Computed properties of Ta3Ti2 (I4/mmm)

Ta3Ti2 was modelled from Ta3Nb2 (I4/mmm) by replacing Nb by Ti.

The geometry is from r2SCAN (our DFT code, 500 eV cutoff) under symmetry constraints. Values from PBEsol (our DFT code) follow a separate relaxation.

Computing times, on virtual CPUs of a shared AMD EPYC server
Method | k-points | One run
r2SCAN (our DFT code) | 10×10×10 | 40 s on 1 CPU
PBEsol (our DFT code) | 10×10×10 | 26 s on 1 CPU
r2SCAN+SOC (VASP) | 10×10×10 | not given
mBEEF (VASP) | 10×10×10 | not given
HSE06 (our DFT code) | 8×8×8 | 46 s on 4 CPUs
HISS (our DFT code) | 8×8×8 | 52 s on 4 CPUs
One run is the wall time to compute the 5-atom cell from scratch, at fixed geometry with those k-points, plus any analysis of its bands, orbitals and charges, which differs between methods.

A machine-learned potential finds that this structure, once disturbed, distorts and gains at least 8 meV per atom. The plasma energy is the unscreened one, from the bands' slopes on the Fermi surface, which was sampled on a fine grid of its own, and not on the k-mesh. It is not the plasmon's energy, which is shifted by transitions between bands. Among metals that have been measured, Drude fits to optical data mostly come within 10% of such values for simple and noble metals. They are up to about 40% lower for transition metals and their compounds, and lower still for strongly correlated ones. The mean over directions is a root mean square. Spin-orbit coupling can matter with Ta: in tests on metals with 5d elements, it lowered the plasma energy by 5% typically and 17% at most. The product ρλ of resistivity and mean free path follows from the Fermi surface alone, which was sampled on a fine grid of its own, and not on the k-mesh. It assumes one mean free path λ for all electrons, and gives neither ρ nor λ by itself. The smaller it is, the less resistivity a thin film's or wire's surfaces add. As a guide to real films it is rough: among metals that have been measured, fits to resistivity against thickness match it for some, and are larger for most, at times tenfold. The mean over directions is a harmonic one, and can be far from the value in any one direction: here the values in the basal plane and along c differ by a factor of up to 1.6. Spin-orbit coupling can matter with Ta: in tests on W and Pt, it raised ρλ by 10 to 25%.

data_Ta3Ti2
_symmetry_space_group_name_H-M 'I4/mmm'
_symmetry_Int_Tables_number 139
_cell_length_a 3.322
_cell_length_b 3.322
_cell_length_c 15.944
_cell_angle_alpha 90
_cell_angle_beta 90
_cell_angle_gamma 90
loop_
_atom_site_label
_atom_site_fract_x
_atom_site_fract_y
_atom_site_fract_z
Ti1 0 0 0.4008
Ta1 0 0 0
Ta2 0 0 0.2015

At 0 K, PBEsol finds no imaginary vibration at the zone centre, though the machine-learned potential PET-OMat-S finds it unstable, with imaginary vibration in a supercell of 80 atoms (down to 38i cm⁻¹). In r2SCAN it is unstable against its elements.

Method | Formation energy (eV/atom) | Volume per atom (Å³) | Drude plasma energy (mean over directions), in eV | Resistivity times mean free path, ρλ (mean over directions), in 10⁻¹⁶ Ω m²
r2SCAN | 0.112 | 17.60 | 6.09 | 5.21
PBEsol | 0.090 | 17.09 | 6.36 | 4.79

It has no band gap in r2SCAN, and the states at the Fermi level are mainly Ta d and Ti d. It has none in HSE06 or HISS either.